Relaxed structures: Ga3Al5N8

The amount of Si in Ga3Al5N8 was varied, by putting it in place of one Ga atom (site 1 of 3) in cells of 64 and 32 atoms. In each cell the atoms and the lattice relaxed.

Ga3Al5N8 (P3m1), relaxed in PBEsol (VASP):
{"group": "P3m1", "cell": {"a": 3.138, "c": 20.274}, "sites": [["Al", "1b", "1/3", "2/3", 0.0007], ["Al", "1b", "1/3", "2/3", 0.7491], ["Al", "1c", "2/3", "1/3", 0.1233], ["Al", "1c", "2/3", "1/3", 0.3748], ["Al", "1c", "2/3", "1/3", 0.6265], ["Ga", "1b", "1/3", "2/3", 0.2496], ["Ga", "1b", "1/3", "2/3", 0.5012], ["Ga", "1c", "2/3", "1/3", 0.8754], ["N", "1b", "1/3", "2/3", 0.0944], ["N", "1b", "1/3", "2/3", 0.3464], ["N", "1b", "1/3", "2/3", 0.598], ["N", "1b", "1/3", "2/3", 0.8428], ["N", "1c", "2/3", "1/3", 0.217], ["N", "1c", "2/3", "1/3", 0.4685], ["N", "1c", "2/3", "1/3", 0.7202], ["N", "1c", "2/3", "1/3", 0.9722]]}

Si substituting for Ga (site 1 of 3) in Ga3Al5N8 (P3m1), 8.33% Si, relaxed in PBEsol (VASP):
{"group": "P3m1", "cell": {"a": 6.277, "c": 20.26}, "sites": [["Al", "1a", 0, 0, 0.7493], ["Al", "1a", 0, 0, 0.9998], ["Al", "1c", "2/3", "1/3", 0.1239], ["Al", "1c", "2/3", "1/3", 0.3759], ["Al", "1c", "2/3", "1/3", 0.6261], ["Al", "3d", 0.0004, 0.5002, 0.0012], ["Al", "3d", 0.165, 0.33, 0.1231], ["Al", "3d", 0.1668, 0.3337, 0.6266], ["Al", "3d", 0.1673, 0.3345, 0.3739], ["Al", "3d", 0.5001, 0.0003, 0.7492], ["Ga", "1a", 0, 0, 0.5016], ["Ga", "1c", "2/3", "1/3", 0.8758], ["Ga", "3d", 0.0005, 0.5003, 0.2502], ["Ga", "3d", 0.0005, 0.5003, 0.5007], ["Ga", "3d", 0.1669, 0.3338, 0.8754], ["N", "1a", 0, 0, 0.0933], ["N", "1a", 0, 0, 0.3375], ["N", "1a", 0, 0, 0.598], ["N", "1a", 0, 0, 0.8433], ["N", "1c", "2/3", "1/3", 0.2175], ["N", "1c", "2/3", "1/3", 0.4689], ["N", "1c", "2/3", "1/3", 0.7201], ["N", "1c", "2/3", "1/3", 0.9734], ["N", "3d", 0.0006, 0.5003, 0.5977], ["N", "3d", 0.0011, 0.5005, 0.0959], ["N", "3d", 0.1535, 0.3069, 0.2186], ["N", "3d", 0.1656, 0.3312, 0.4671], ["N", "3d", 0.1667, 0.3333, 0.7204], ["N", "3d", 0.167, 0.3341, 0.9728], ["N", "3d", 0.5002, 0.0004, 0.8431], ["N", "3d", 0.5005, 0.0011, 0.3465], ["Si", "1a", 0, 0, 0.2485]]}

Si substituting for Ga (site 1 of 3) in Ga3Al5N8 (P3m1), 16.7% Si, spin-polarized, relaxed in PBEsol (VASP):
32
Lattice="3.1368 0 0 -1.5684 2.7166 0 0 0 40.3882" pbc="T T T"
Al 0 1.811 0.073
N 0 1.811 1.995
Al 1.568 0.906 2.567
N 1.568 0.906 4.542
Si 0 1.811 5.039
N 0 1.811 6.831
Al 1.568 0.906 7.471
N 1.568 0.906 9.349
Ga 0 1.811 10.042
N 0 1.811 11.993
Al 1.568 0.906 12.59
N 1.568 0.906 14.481
Al 0 1.811 15.083
N 0 1.811 16.975
Ga 1.568 0.906 17.647
N 1.568 0.906 19.604
Al 0 1.811 20.191
N 0 1.811 22.087
Al 1.568 0.906 22.68
N 1.568 0.906 24.577
Ga 0 1.811 25.242
N 0 1.811 27.205
Al 1.568 0.906 27.782
N 1.568 0.906 29.684
Ga 0 1.811 30.343
N 0 1.811 32.31
Al 1.568 0.906 32.883
N 1.568 0.906 34.788
Al 0 1.811 35.366
N 0 1.811 37.274
Ga 1.568 0.906 37.924
N 1.568 0.906 39.903
